SrMgPd2Hg (I-4m2)

SrMgPd2Hg was derived from SrMgPd2Zn (I-4m2) by replacing Zn by Hg.

How was it computed?
We optimised the atoms and lattice with plane-wave r2SCAN in our DFT code, keeping the symmetry. For comparison we relaxed it with the hybrid HSE06 (our DFT code), PBEsol (our DFT code) and the machine-learned potential PET-MAD-S 1.6.

Computing times, on virtual CPUs of a shared AMD EPYC server
Method | k-points | One run
r2SCAN (our DFT code) | 9×9×9 | 58 s on 1 CPU
r2SCAN (VASP) | 9×9×9 | not given
PBEsol (our DFT code) | 9×9×9 | 36 s on 1 CPU
r2SCAN+SOC (our DFT code) | 9×9×9 | 2.3 min on 1 CPU
TM (VASP) | 9×9×9 | not given
HSE06 (our DFT code) | 7×7×7 | 51 s on 4 CPUs
PET-MAD-S 1.6 | n/a | under 1 s on 1 CPU
One run is the wall time to compute the 5-atom cell from scratch, at fixed geometry with those k-points, plus any analysis of its bands, orbitals and charges, which differs between methods.

r2SCAN: This metal's shear constants change too much with the k-mesh or smearing to give. HSE06 tends to make a metal's bands too wide and its moments too large, so a GGA is often nearer to measurement. The density of states is a broadened average over interpolated bands, and can be 20% or more from the value at the Fermi level itself.

Where are the atoms?
data_SrMgPd2Hg
_symmetry_space_group_name_H-M 'I-4m2'
_symmetry_Int_Tables_number 119
_cell_length_a 4.283
_cell_length_b 4.283
_cell_length_c 12.173
_cell_angle_alpha 90
_cell_angle_beta 90
_cell_angle_gamma 90
loop_
_atom_site_label
_atom_site_fract_x
_atom_site_fract_y
_atom_site_fract_z
Mg1 0 0.5 0.25
Hg1 0.5 0 0.25
Sr1 0 0 0
Pd1 0 0 0.3915

What does the calculation predict?
Property | r2SCAN | HSE06 | PBEsol | PET-MAD-S 1.6
Formation energy (eV/atom) | −0.559 | −0.650 | −0.529 | −0.582
Volume per atom (Å³) | 22.33 | 22.64 | 21.78 | 22.10
Bulk modulus (GPa) | 68 | 62 | 70 | 68
Density of states at E_F (states/eV per atom) | 0.36 | 0.30 | 0.38 | n/a
Highest phonon at Γ (cm⁻¹) | n/a | 205 | 220 | 225

It has no band gap in r2SCAN. It has none in HSE06 either.

What is known of its stability?
At 0 K, PBEsol finds no imaginary vibration at the zone centre.